Relaxed structures from a DFT study of Er on Si's site in Si3N4 (P63/m)

They can include metastable forms and reference structures, such as a clean host or a free molecule. Learned potentials proposed many of the starting structures, and made any amorphous part.

A periodic cell (ErN96Si71, atomic moments summing to 0.7 μB), relaxed in r2SCAN:
168
Lattice="0 13.1731 0 11.4083 6.5866 0 -3.8028 6.5866 -11.6244" pbc="T T T"
N -2.228 8.578 -10.895
N 1.021 11.007 -10.898
N 3.77 10.953 -10.898
Si 5.327 11.626 -10.899
Si -2.188 11.662 -10.899
Si 2.406 12.024 -10.9
N -2.315 13.412 -10.899
N 5.141 13.364 -10.899
Er 7.508 13.803 -10.898
N 1.343 15.121 -10.9
Si -0.221 15.845 -10.897
N 0.012 17.561 -10.896
N 4.794 17.594 -10.898
N 7.621 17.646 -10.898
N -2.823 17.683 -10.897
Si 1.603 18.242 -10.895
Si -1.327 18.613 -10.895
Si 6.206 18.598 -10.898
N 1.404 19.962 -10.895
N 5.211 21.763 -10.897
Si 3.608 22.407 -10.898
N 6.244 11.278 -9.452
N 7.612 21.966 -9.453
N -1.452 6.398 -9.442
Si -1.492 8.176 -9.449
N 0.094 8.804 -9.4
Si 0.233 10.518 -9.437
N -1.351 11.214 -9.446
N 2.388 12.966 -9.445
Si -2.407 14.334 -9.448
Si 5.094 14.321 -9.381
Si 2.177 14.687 -9.442
N -1.031 15.387 -9.435
N 3.752 15.38 -9.447
Si 4.003 17.086 -9.449
N 2.418 17.791 -9.438
N 6.166 19.557 -9.444
Si 1.424 20.906 -9.435
Si 6.024 21.275 -9.443
N 2.834 21.894 -9.446
Si 7.811 23.676 -9.434
N 6.591 15.064 -9.34
Si 7.399 15.773 -8.058
N 7.59 17.529 -8.089
Si -1.392 5.441 -7.979
N -2.372 8.582 -7.996
Si 3.604 9.24 -7.988
N 1.025 11.013 -7.982
N 3.793 10.951 -8.002
N 8.612 11.008 -7.987
Si -2.221 11.637 -8.014
Si 5.365 11.652 -7.97
Si 2.43 12.021 -7.984
N -2.405 13.372 -8.002
N 1.358 15.14 -7.986
Si -0.216 15.861 -7.979
N -0.009 17.578 -7.984
N 4.81 17.574 -7.996
Si 1.588 18.238 -7.982
Si 6.215 18.585 -8.008
N 1.414 19.959 -7.985
N 5.199 21.741 -7.991
N 5.058 13.336 -7.94
N -1.387 11.197 -6.552
N 6.2 19.538 -6.553
N -1.41 6.382 -6.527
Si 1.384 7.738 -6.533
Si -1.583 8.112 -6.537
N 2.793 8.746 -6.54
N 0.011 8.782 -6.524
Si 0.206 10.501 -6.542
Si 7.81 10.495 -6.531
N 6.226 11.202 -6.536
N 2.381 12.967 -6.532
Si 5.182 14.327 -6.528
Si 2.21 14.692 -6.535
N 6.609 15.32 -6.541
N -1.023 15.354 -6.535
N 3.801 15.37 -6.536
Si 4.008 17.081 -6.539
N 2.421 17.783 -6.532
Si 8.99 20.91 -6.548
Si 6.022 21.266 -6.541
N 7.608 21.952 -6.545
N -0.005 4.384 -5.061
Si 1.587 5.06 -5.075
Si -1.384 5.426 -5.075
N 1.41 6.786 -5.082
N 5.178 8.549 -5.093
Si 3.594 9.256 -5.089
N 1.01 11 -5.086
N 3.796 10.975 -5.089
N 8.616 11.001 -5.082
Si 5.387 11.655 -5.081
Si 2.414 12.02 -5.084
N 5.209 13.376 -5.073
N 1.38 15.147 -5.085
N 8.993 15.139 -5.078
Si -0.211 15.835 -5.07
Si 7.402 15.831 -5.098
N 4.812 17.587 -5.089
N 7.601 17.555 -5.106
Si 9.191 18.238 -5.099
Si 6.219 18.596 -5.095
N 9.012 19.961 -5.103
N 2.417 4.611 -3.621
N 6.188 6.376 -3.647
Si 1.383 7.734 -3.629
Si 6.012 8.1 -3.64
N 0.006 8.777 -3.626
N 2.78 8.764 -3.637
N 7.6 8.783 -3.644
Si 0.204 10.494 -3.639
Si 7.81 10.495 -3.63
N 6.223 11.195 -3.631
N 2.388 12.973 -3.634
N 10.003 12.953 -3.617
Si 5.19 14.329 -3.63
Si 2.218 14.704 -3.629
Si 9.826 14.681 -3.631
N -1.004 15.326 -3.627
N 6.602 15.333 -3.633
N 3.813 15.371 -3.641
Si 4.01 17.088 -3.632
N 10.028 17.787 -3.641
Si 8.984 20.912 -3.648
Si 1.582 5.049 -2.159
Si 6.234 5.432 -2.192
N 1.402 6.785 -2.173
N 5.159 8.55 -2.191
Si 3.585 9.275 -2.189
N 1.007 11.007 -2.183
N 3.793 10.991 -2.181
N 8.614 10.986 -2.174
Si 5.39 11.654 -2.182
Si 2.409 12.029 -2.185
Si 10.018 12 -2.162
N 5.218 13.375 -2.179
N 1.428 15.171 -2.169
N 9.004 15.155 -2.18
Si 7.409 15.826 -2.186
N 7.597 17.537 -2.173
N 4.828 17.601 -2.191
Si 9.169 18.238 -2.206
N 8.861 19.923 -2.235
Si -0.21 2.601 -2.11
N -0.015 4.358 -2.08
Si 8.895 7.733 -0.793
N 10.391 8.479 -0.829
N 3.896 15.391 -0.766
Si 4.036 3.932 -0.735
N 2.453 4.627 -0.727
N 6.192 6.378 -0.731
Si 1.395 7.746 -0.726
Si 5.978 8.1 -0.733
N 0.007 8.792 -0.718
N 2.772 8.8 -0.735
N 7.554 8.792 -0.73
Si 0.206 10.502 -0.736
Si 7.804 10.498 -0.721
N 6.22 11.205 -0.728
N 2.348 12.985 -0.722
N 9.967 12.971 -0.727
Si 5.228 14.321 -0.73
Si 9.826 14.689 -0.727
Si 2.31 14.764 -0.717
N 6.638 15.308 -0.725
N 10.047 17.864 -0.721

A periodic cell (ErN96Si71, charge +2, atomic moments summing to 2.2 μB), relaxed in r2SCAN:
168
Lattice="0 13.1731 0 11.4083 6.5866 0 -3.8028 6.5866 -11.6244" pbc="T T T"
N -2.271 8.609 -10.896
N 1.029 11.007 -10.9
N 3.77 10.955 -10.902
Si 5.326 11.614 -10.9
Si -2.08 11.671 -10.902
Si 2.411 12.027 -10.901
N -2.34 13.389 -10.9
N 5.157 13.361 -10.899
Er 7.535 13.721 -10.901
N 1.341 15.118 -10.9
Si -0.221 15.843 -10.898
N 0.01 17.559 -10.894
N 4.797 17.568 -10.898
N -2.822 17.682 -10.898
N 7.64 17.79 -10.914
Si 1.601 18.243 -10.896
Si -1.324 18.612 -10.895
Si 6.109 18.651 -10.9
N 1.401 19.961 -10.897
N 5.205 21.771 -10.898
Si 3.597 22.411 -10.899
N -1.473 6.407 -9.451
Si -1.503 8.185 -9.454
N 6.253 11.28 -9.457
N 3.751 15.377 -9.452
N 7.61 21.962 -9.46
N 0.086 8.8 -9.409
Si 0.26 10.506 -9.433
N -1.328 11.209 -9.438
N 2.4 12.967 -9.445
Si -2.416 14.336 -9.435
Si 5.082 14.317 -9.394
Si 2.17 14.684 -9.443
N 6.598 15.064 -9.357
N -1.034 15.374 -9.441
Si 3.989 17.081 -9.439
N 2.417 17.794 -9.44
N 6.147 19.567 -9.446
Si 1.422 20.903 -9.437
Si 6.014 21.297 -9.442
N 2.827 21.9 -9.445
Si 7.818 23.673 -9.435
N 7.59 17.532 -8.124
Si -1.396 5.445 -7.982
N -2.377 8.582 -7.995
Si 3.6 9.247 -7.987
N 1.036 11.009 -7.979
N 3.802 10.958 -8.004
Si -2.21 11.642 -8.011
Si 5.377 11.645 -7.971
Si 2.437 12.022 -7.983
N 5.095 13.346 -7.952
N -2.408 13.369 -8.001
N 1.357 15.14 -7.988
Si 7.402 15.775 -8.048
Si -0.219 15.86 -7.981
N -0.013 17.578 -7.989
N 4.812 17.569 -7.998
Si 1.584 18.241 -7.982
Si 6.205 18.59 -8.006
N 1.41 19.96 -7.987
N 5.197 21.747 -7.99
N 8.614 24.178 -7.989
N -1.385 11.196 -6.555
N 6.203 19.54 -6.559
N -1.411 6.382 -6.529
Si 1.387 7.74 -6.535
Si -1.581 8.111 -6.534
N 0.011 8.784 -6.528
N 2.793 8.751 -6.541
Si 0.212 10.502 -6.54
Si 7.813 10.495 -6.531
N 6.231 11.204 -6.536
N 2.397 12.97 -6.535
Si 5.184 14.334 -6.523
Si 2.21 14.694 -6.536
N 6.609 15.33 -6.546
N -1.023 15.355 -6.535
N 3.802 15.372 -6.541
Si 4.004 17.084 -6.536
N 2.417 17.783 -6.534
Si 8.99 20.913 -6.543
Si 6.022 21.27 -6.54
N 7.609 21.952 -6.546
Si 1.59 5.065 -5.077
Si -1.388 5.428 -5.076
N 1.41 6.788 -5.084
N 5.178 8.547 -5.094
Si 3.595 9.257 -5.089
N 1.013 11.004 -5.087
N 3.8 10.976 -5.086
N 8.619 10.999 -5.082
Si 5.39 11.658 -5.082
Si 2.419 12.02 -5.083
N 5.213 13.379 -5.077
N 1.38 15.147 -5.086
N 8.992 15.139 -5.08
Si -0.208 15.835 -5.072
Si 7.404 15.833 -5.097
N 4.813 17.593 -5.092
N 7.605 17.558 -5.123
Si 9.196 18.243 -5.101
Si 6.22 18.599 -5.099
N 9.016 19.964 -5.098
N -0.004 4.387 -5.046
Si 8.985 20.919 -3.651
N -1.002 2.158 -3.623
N 2.418 4.61 -3.621
N 6.203 6.378 -3.647
Si 1.384 7.736 -3.636
Si 6.012 8.102 -3.641
N 0.006 8.778 -3.627
N 2.78 8.765 -3.635
N 7.602 8.783 -3.64
Si 0.208 10.495 -3.642
Si 7.807 10.495 -3.635
N 6.223 11.196 -3.63
N 2.389 12.975 -3.632
N 10.003 12.954 -3.615
Si 5.19 14.331 -3.632
Si 2.221 14.703 -3.634
Si 9.826 14.685 -3.633
N 6.6 15.341 -3.636
N 3.814 15.373 -3.641
Si 4.014 17.088 -3.637
N 10.032 17.79 -3.643
Si 1.594 5.055 -2.164
Si 6.241 5.434 -2.195
N 1.394 6.782 -2.176
N 5.158 8.55 -2.19
Si 3.583 9.275 -2.189
N 1.008 11.005 -2.183
N 3.789 10.993 -2.169
N 8.616 10.979 -2.174
Si 5.387 11.656 -2.184
Si 2.407 12.033 -2.183
Si 10.006 12.005 -2.167
N 5.216 13.376 -2.181
N 1.425 15.173 -2.171
N 9.002 15.162 -2.183
Si 7.405 15.833 -2.189
N 7.606 17.544 -2.178
N 4.84 17.597 -2.198
Si 9.18 18.233 -2.206
N 8.895 19.932 -2.222
Si -0.205 2.6 -2.12
N -0.016 4.36 -2.046
Si 8.885 7.732 -0.781
N 10.398 8.48 -0.812
N 3.889 15.387 -0.759
Si 4.064 3.92 -0.742
N 2.478 4.625 -0.739
N 6.203 6.379 -0.734
Si 1.387 7.749 -0.74
Si 5.971 8.097 -0.733
N 0.003 8.789 -0.714
N 2.768 8.787 -0.73
N 7.552 8.79 -0.724
Si 0.212 10.5 -0.738
Si 7.791 10.494 -0.732
N 6.22 11.208 -0.727
N 2.327 12.995 -0.714
N 9.945 12.982 -0.729
Si 5.226 14.318 -0.732
Si 9.816 14.711 -0.731
Si 2.3 14.774 -0.714
N 6.63 15.315 -0.729
N 10.055 17.869 -0.719

A periodic cell (ErN48Si35, charge +2, net moment 3 μB), relaxed in HSE06:
84
Lattice="3.8028 -6.5866 5.8122 -7.6055 0 5.8122 -3.8028 -6.5866 -5.8122" pbc="T T T"
N -2.798 -8.747 -2.178
N -6.252 -6.38 -2.17
N -2.362 -4.54 -2.188
N -1.02 -11.258 -0.795
Si -3.612 -9.254 -0.733
N -5.18 -8.527 -0.73
N -9.078 -6.738 -0.709
N -1.476 -6.737 -0.733
Si -6.177 -5.408 -0.723
Si -1.58 -5.006 -0.727
N -4.759 -4.429 -0.725
N -1.356 -1.866 -0.737
Er -0.051 -12.701 0.645
N -2.808 -8.754 0.725
N 0.034 -8.501 0.694
Si -6.002 -8.081 0.73
Si -8.913 -7.715 0.733
Si -1.534 -7.635 0.719
N -6.202 -6.361 0.725
N -2.394 -4.533 0.728
Si -4.008 -3.916 0.732
N -3.843 -2.198 0.688
Si -2.284 -1.557 0.71
N -7.588 -8.771 0.752
Si -2.587 -12.038 2.19
Si -5.442 -11.621 2.182
N -3.856 -10.934 2.156
Si -3.619 -9.229 2.184
N -5.198 -8.531 2.191
N -9.068 -6.758 2.184
N -1.468 -6.742 2.171
Si -6.184 -5.424 2.186
Si 1.384 -5.398 2.176
Si -9.111 -4.976 2.163
Si -1.592 -5.01 2.184
N -7.523 -4.356 2.217
N -4.79 -4.409 2.184
N 0.005 -4.354 2.16
Si -7.344 -2.653 2.181
Si 0.217 -2.654 2.179
N -1.351 -1.876 2.151
N -1.012 -11.326 2.319
N -0.019 -8.809 3.48
Si -0.173 -10.531 3.618
N -2.763 -8.749 3.605
Si 1.573 -8.096 3.582
Si -9.014 -7.718 3.648
Si -1.381 -7.719 3.603
N -6.211 -6.373 3.637
N 1.259 -6.408 3.571
N -2.426 -4.562 3.631
Si -4.014 -3.878 3.635
N -3.807 -2.161 3.624
N -6.575 -2.128 3.639
Si -2.215 -1.512 3.636
Si -5.18 -1.108 3.633
N -6.202 -11.152 3.652
Si -7.83 -10.535 3.717
Si -6.028 -8.098 3.65
N -7.635 -8.775 3.774
N -3.714 -10.935 5.049
Si 1.282 -5.429 5.014
Si -5.307 -11.54 5.102
Si -3.539 -9.232 5.068
N -5.127 -8.534 5.065
N -1.4 -6.779 5.062
Si -6.213 -5.396 5.066
Si -1.625 -5.052 5.081
N -7.59 -4.355 5.104
N -4.831 -4.359 5.086
N -0.047 -4.366 5.079
Si -7.386 -2.652 5.068
N -6.09 -11.153 6.545
N -2.776 -8.723 6.534
Si -5.847 -8.042 6.524
Si -1.392 -7.704 6.527
N 1.348 -6.393 6.521
N -6.141 -6.345 6.523
N -2.457 -4.621 6.532
N -6.626 -2.036 6.53
Si -4.021 -3.905 6.554
N -5.127 -8.527 7.99
N -1.385 -6.756 7.986
N -4.822 -4.377 8.01

A periodic cell (ErN48Si35, charge +1, net moment 2 μB), relaxed in HSE06:
84
Lattice="3.8028 -6.5866 5.8122 -7.6055 0 5.8122 -3.8028 -6.5866 -5.8122" pbc="T T T"
N -2.803 -8.738 -2.179
N -2.351 -4.531 -2.195
N -6.344 -6.41 -2.137
N -1.033 -11.244 -0.831
Si -3.617 -9.252 -0.735
N -5.19 -8.535 -0.729
N -9.075 -6.739 -0.708
N -1.468 -6.737 -0.737
Si -6.18 -5.427 -0.729
Si -1.582 -5.001 -0.736
N -4.757 -4.449 -0.74
N -1.366 -1.88 -0.732
Er -0.073 -12.571 0.704
N -2.818 -8.743 0.719
N 0.034 -8.5 0.705
Si -6.007 -8.087 0.732
Si -8.93 -7.709 0.732
Si -1.532 -7.639 0.717
N -6.201 -6.369 0.734
N -2.393 -4.542 0.724
Si -4.008 -3.92 0.707
N -3.841 -2.199 0.689
Si -2.283 -1.538 0.715
N -7.599 -8.77 0.751
Si -2.506 -12.011 2.236
Si -5.42 -11.624 2.182
N -3.839 -10.946 2.163
Si -3.61 -9.247 2.183
N -5.195 -8.541 2.19
N -9.061 -6.751 2.184
N -1.464 -6.746 2.17
Si -6.175 -5.428 2.184
Si 1.384 -5.402 2.183
Si -9.092 -4.966 2.168
Si -1.591 -5.015 2.179
N -7.504 -4.351 2.227
N -4.78 -4.42 2.171
N 0.005 -4.355 2.163
Si -7.339 -2.647 2.187
Si 0.203 -2.648 2.182
N -1.367 -1.882 2.163
N -1.005 -11.271 2.27
N -0.02 -8.817 3.495
N -6.193 -11.149 3.646
Si -0.203 -10.57 3.554
N -2.77 -8.737 3.607
Si -6.024 -8.103 3.648
Si 1.561 -8.108 3.593
Si -9.011 -7.718 3.644
Si -1.372 -7.728 3.605
N -6.205 -6.376 3.638
N 1.249 -6.416 3.575
N -2.428 -4.575 3.628
Si -4.016 -3.892 3.626
N -3.821 -2.184 3.624
N -6.575 -2.126 3.647
Si -2.241 -1.505 3.644
Si -5.174 -1.107 3.636
Si -7.827 -10.544 3.703
N -7.632 -8.778 3.764
Si 1.286 -5.428 5.019
Si -5.295 -11.547 5.096
N -3.706 -10.934 5.051
Si -3.537 -9.235 5.069
N -5.127 -8.532 5.068
N -1.405 -6.78 5.064
Si -6.214 -5.4 5.069
Si -1.622 -5.055 5.08
N -7.587 -4.353 5.108
N -4.824 -4.376 5.08
N -0.049 -4.365 5.074
Si -7.392 -2.642 5.076
N -6.04 -11.112 6.542
N -2.775 -8.724 6.535
Si -5.85 -8.051 6.53
Si -1.39 -7.705 6.53
N -6.149 -6.35 6.527
N 1.347 -6.383 6.531
N -2.449 -4.616 6.532
Si -4.018 -3.906 6.546
N -6.631 -2.042 6.54
N -5.124 -8.523 7.998
N -1.41 -6.763 7.985
N -4.817 -4.386 7.995

A periodic cell (ErN48Si35, net moment 1 μB), relaxed in HSE06:
84
Lattice="3.8028 -6.5866 5.8122 -7.6055 0 5.8122 -3.8028 -6.5866 -5.8122" pbc="T T T"
N -2.804 -8.732 -2.177
N -2.347 -4.541 -2.191
N -6.357 -6.405 -2.132
N -1.028 -11.26 -0.845
Si -3.608 -9.236 -0.72
N -5.192 -8.529 -0.73
N -9.066 -6.746 -0.716
N -1.443 -6.75 -0.731
Si -6.182 -5.417 -0.727
Si -1.572 -5.025 -0.733
N -4.751 -4.454 -0.735
N -1.37 -1.873 -0.733
Er -0.084 -12.561 0.702
N -7.595 -8.766 0.737
N -2.818 -8.715 0.721
N 0.008 -8.668 0.717
Si -6.006 -8.079 0.733
Si -8.929 -7.709 0.731
Si -1.41 -7.707 0.721
N -6.205 -6.36 0.737
N -2.385 -4.544 0.724
Si -3.998 -3.923 0.707
N -3.843 -2.198 0.698
Si -2.285 -1.533 0.714
Si -2.507 -12.007 2.237
Si -5.415 -11.617 2.182
N -3.835 -10.935 2.163
Si -3.604 -9.227 2.173
N -5.199 -8.535 2.19
N -9.05 -6.759 2.188
N -1.45 -6.755 2.171
Si -6.176 -5.417 2.189
Si 1.394 -5.403 2.166
Si -9.085 -4.977 2.172
Si -1.581 -5.036 2.175
N -4.773 -4.42 2.17
N 0.008 -4.35 2.166
N -7.503 -4.34 2.227
Si -7.375 -2.627 2.178
Si 0.204 -2.647 2.186
N -1.366 -1.873 2.164
N -1 -11.291 2.287
N -0.027 -8.82 3.535
N -6.189 -11.152 3.647
Si -0.195 -10.568 3.557
N -2.785 -8.723 3.614
Si 1.55 -8.106 3.586
Si -1.374 -7.726 3.603
N -6.198 -6.366 3.639
N 1.244 -6.411 3.568
N -2.42 -4.575 3.624
Si -4.007 -3.89 3.622
N -3.82 -2.182 3.612
N -6.589 -2.114 3.638
Si -2.243 -1.498 3.645
Si -5.178 -1.11 3.63
Si -7.822 -10.532 3.703
N -7.63 -8.777 3.729
Si -6.029 -8.099 3.653
Si -9.001 -7.72 3.652
N -3.705 -10.921 5.049
Si 1.287 -5.427 5.01
Si -5.288 -11.554 5.095
Si -3.571 -9.213 5.073
N -5.16 -8.527 5.082
N -1.405 -6.775 5.067
Si -6.204 -5.397 5.082
Si -1.615 -5.049 5.079
N -4.818 -4.359 5.072
N -0.044 -4.356 5.076
N -7.584 -4.347 5.103
Si -7.398 -2.639 5.072
N -6.021 -11.162 6.543
N -2.787 -8.714 6.535
Si -5.993 -8.065 6.53
Si -1.395 -7.706 6.528
N 1.335 -6.379 6.531
N -6.117 -6.321 6.524
N -2.444 -4.61 6.532
Si -4.016 -3.902 6.545
N -6.632 -2.038 6.538
N -5.158 -8.52 7.985
N -1.409 -6.759 7.982
N -4.812 -4.371 7.997

A periodic cell (ErN48Si35, charge -1), relaxed in HSE06:
84
Lattice="3.8028 -6.5866 5.8122 -7.6055 0 5.8122 -3.8028 -6.5866 -5.8122" pbc="T T T"
N -2.789 -8.744 -2.177
N -2.405 -4.581 -2.187
N -6.3 -6.466 -2.109
Si -4.038 -3.963 -2.073
N -1.234 -11.071 -1.088
Si -3.566 -9.298 -0.726
N -5.146 -8.566 -0.707
N -8.981 -6.817 -0.747
N -1.483 -6.744 -0.741
Si -6.2 -5.454 -0.706
Si -1.584 -5.024 -0.732
N -1.374 -1.949 -0.743
N -4.777 -4.472 -0.61
Er -0.374 -10.486 0.732
N -7.585 -8.776 0.708
N -2.706 -8.829 0.731
N 0.059 -8.439 0.745
Si -5.995 -8.112 0.737
Si -8.964 -7.727 0.727
Si -1.385 -7.64 0.733
N -2.379 -4.563 0.744
N -3.786 -2.187 0.731
Si -2.195 -1.498 0.723
N -6.194 -6.394 0.754
Si -3.977 -3.908 0.776
Si -5.439 -11.668 2.171
N -3.866 -10.997 2.162
Si -3.575 -9.296 2.187
N -5.156 -8.559 2.185
N -8.97 -6.814 2.205
N -1.503 -6.747 2.206
Si -6.195 -5.443 2.195
Si 1.406 -5.406 2.166
Si -9.134 -5.084 2.187
Si -1.572 -5.031 2.199
N -7.548 -4.392 2.229
N -4.79 -4.434 2.194
N 0.021 -4.37 2.189
Si -7.377 -2.68 2.184
Si 0.227 -2.654 2.178
N -1.361 -1.954 2.181
Si -2.527 -12.078 2.269
N -1.231 -11.09 2.544
Si -7.838 -10.514 3.538
N 1.28 -6.459 3.548
N -6.24 -11.218 3.63
N -2.792 -8.752 3.633
N -0.028 -8.829 3.642
Si 1.562 -8.156 3.595
Si -6 -8.116 3.647
Si -1.385 -7.747 3.622
N -6.181 -6.388 3.646
N -2.419 -4.589 3.642
Si -4.001 -3.911 3.62
N -6.571 -2.163 3.631
N -3.792 -2.218 3.604
Si -5.157 -1.165 3.623
N -7.595 -8.795 3.65
Si -8.978 -7.745 3.653
Si -2.205 -1.561 3.654
N -3.747 -10.981 5.038
Si 1.283 -5.491 4.989
N -4.823 -4.366 5.04
Si -5.335 -11.677 5.07
Si -3.576 -9.27 5.083
N -5.146 -8.545 5.09
N -1.416 -6.804 5.082
Si -6.203 -5.396 5.069
Si -1.623 -5.081 5.089
N -7.592 -4.368 5.092
N -0.055 -4.411 5.091
Si -7.387 -2.649 5.079
N -6.028 -11.293 6.534
N -2.767 -8.778 6.539
Si -5.956 -8 6.533
Si -1.374 -7.752 6.532
N 1.42 -6.353 6.534
N -6.054 -6.281 6.515
N -2.462 -4.643 6.526
Si -4.014 -3.896 6.481
N -6.583 -2.143 6.534
N -4.816 -4.377 7.898
N -5.145 -8.546 7.978
N -1.408 -6.803 7.979

A periodic cell (ErN48Si35, charge +3), relaxed in HSE06:
84
Lattice="3.8028 -6.5866 5.8122 -7.6055 0 5.8122 -3.8028 -6.5866 -5.8122" pbc="T T T"
N -2.828 -8.762 -2.173
Si -1.423 -7.773 -2.151
N -6.249 -6.435 -2.194
N -2.415 -4.564 -2.186
N -1.106 -11.042 -0.824
Si -3.701 -9.283 -0.776
Si -6.185 -5.485 -0.761
Si -1.562 -5.013 -0.785
N -5.25 -8.582 -0.742
N -1.53 -6.758 -0.747
N -9.055 -6.733 -0.694
N -4.793 -4.453 -0.733
N -1.397 -2.031 -0.742
Er -0.797 -9.576 0.705
N -2.953 -8.573 0.717
Si -6.067 -8.133 0.715
Si -9.011 -7.736 0.729
Si -2.33 -6.937 0.735
N -6.183 -6.407 0.713
N -2.521 -4.951 0.744
Si -4.065 -3.962 0.728
N -3.768 -2.269 0.692
Si -2.206 -1.533 0.716
N -7.653 -8.793 0.759
N -3.831 -10.981 2.131
Si -2.447 -12.051 2.175
N -1.111 -11.031 2.247
Si -3.683 -9.28 2.208
N -5.249 -8.572 2.184
N -9.032 -6.816 2.203
N -1.509 -6.752 2.202
Si -6.216 -5.485 2.171
Si 1.381 -5.458 2.189
N -7.581 -4.423 2.203
N -4.835 -4.443 2.19
N 0.015 -4.397 2.162
Si -7.236 -2.744 2.203
Si 0.204 -2.67 2.169
N -1.411 -2.05 2.166
Si -9.15 -5.117 2.267
Si -1.559 -5.011 2.281
N -0.003 -8.8 3.46
N -6.215 -11.173 3.607
Si -7.847 -10.568 3.638
Si -0.247 -10.538 3.587
N -2.736 -8.79 3.565
Si -6.029 -8.115 3.642
Si 1.585 -8.133 3.629
Si -1.373 -7.748 3.611
N -6.261 -6.405 3.634
N 1.347 -6.434 3.605
Si -4.049 -3.912 3.648
N -3.846 -2.205 3.636
Si -2.258 -1.556 3.608
Si -5.18 -1.122 3.65
N -2.447 -4.582 3.666
N -6.545 -2.192 3.664
N -7.628 -8.811 3.869
Si -5.3 -11.599 4.989
N -3.721 -10.983 5.033
Si -3.453 -9.295 5.037
N -4.982 -8.47 4.979
N -1.397 -6.822 5.073
Si -6.236 -5.453 5.073
Si 1.356 -5.471 5.069
Si -1.617 -5.09 5.106
N -7.599 -4.391 5.117
N -4.846 -4.444 5.087
N -0.028 -4.404 5.097
Si -7.387 -2.667 5.093
N -2.711 -8.813 6.53
Si -5.552 -8.012 6.479
Si -1.321 -7.76 6.536
N -6.215 -6.462 6.529
N 1.355 -6.421 6.526
N -2.465 -4.636 6.529
Si -4.039 -3.929 6.53
N -6.609 -2.158 6.541
N -5.966 -10.924 6.566
N -6.284 -9.727 6.98
N -5.002 -8.516 8.016
N -1.41 -6.804 7.984
Si -1.613 -5.079 7.957
N -4.829 -4.441 7.969

A periodic cell (ErN48Si35, charge +3), relaxed in DD-RSH-CAM:
84
Lattice="3.8028 -6.5866 5.8122 -7.6055 0 5.8122 -3.8028 -6.5866 -5.8122" pbc="T T T"
N -2.837 -8.762 -2.177
Si -1.429 -7.779 -2.153
N -6.251 -6.431 -2.19
N -2.406 -4.568 -2.187
N -1.117 -11.035 -0.84
Si -3.705 -9.281 -0.777
N -1.528 -6.762 -0.751
Si -6.182 -5.48 -0.758
Si -1.558 -5.023 -0.786
N -5.252 -8.579 -0.742
N -9.054 -6.739 -0.691
N -4.786 -4.455 -0.729
N -1.4 -2.022 -0.743
Er -0.796 -9.589 0.709
N -2.95 -8.576 0.716
Si -6.069 -8.127 0.715
Si -9.014 -7.741 0.731
Si -2.315 -6.942 0.734
N -6.177 -6.401 0.716
N -2.513 -4.956 0.744
Si -4.057 -3.961 0.728
N -3.772 -2.267 0.693
Si -2.211 -1.526 0.715
N -7.651 -8.791 0.756
N -3.835 -10.98 2.133
Si -2.45 -12.047 2.18
Si -3.687 -9.278 2.206
N -5.251 -8.57 2.183
N -9.031 -6.819 2.204
N -1.509 -6.757 2.206
Si -6.208 -5.477 2.173
Si 1.387 -5.45 2.187
N -7.574 -4.424 2.21
N -4.825 -4.44 2.189
N 0.015 -4.397 2.162
Si -7.246 -2.744 2.205
Si 0.193 -2.67 2.167
N -1.417 -2.041 2.165
N -1.119 -11.029 2.266
Si -9.142 -5.119 2.264
Si -1.554 -5.021 2.282
N -0.006 -8.802 3.46
N -6.213 -11.177 3.612
Si -7.844 -10.567 3.635
Si -0.239 -10.542 3.593
N -2.746 -8.79 3.568
Si -6.031 -8.108 3.639
Si 1.579 -8.129 3.628
Si -1.38 -7.756 3.611
N -6.247 -6.399 3.635
N 1.348 -6.43 3.6
Si -4.039 -3.91 3.645
N -3.845 -2.204 3.634
Si -2.261 -1.549 3.61
N -2.44 -4.585 3.665
N -6.553 -2.189 3.663
Si -5.184 -1.127 3.651
N -7.627 -8.809 3.862
Si -5.295 -11.603 4.994
N -3.718 -10.983 5.031
Si -3.462 -9.296 5.036
N -4.994 -8.477 4.981
N -1.399 -6.827 5.072
Si 1.354 -5.466 5.065
Si -6.227 -5.443 5.069
Si -1.616 -5.094 5.107
N -7.598 -4.393 5.116
N -4.839 -4.435 5.083
N -0.032 -4.404 5.096
Si -7.394 -2.666 5.093
N -2.725 -8.808 6.532
Si -5.548 -8.007 6.479
Si -1.328 -7.763 6.536
N -6.194 -6.453 6.526
N 1.355 -6.413 6.527
N -2.462 -4.641 6.53
Si -4.033 -3.926 6.528
N -6.614 -2.159 6.541
N -5.96 -10.925 6.571
N -6.288 -9.746 6.979
N -5.019 -8.533 8.009
N -1.412 -6.808 7.985
Si -1.613 -5.083 7.96
N -4.823 -4.437 7.966
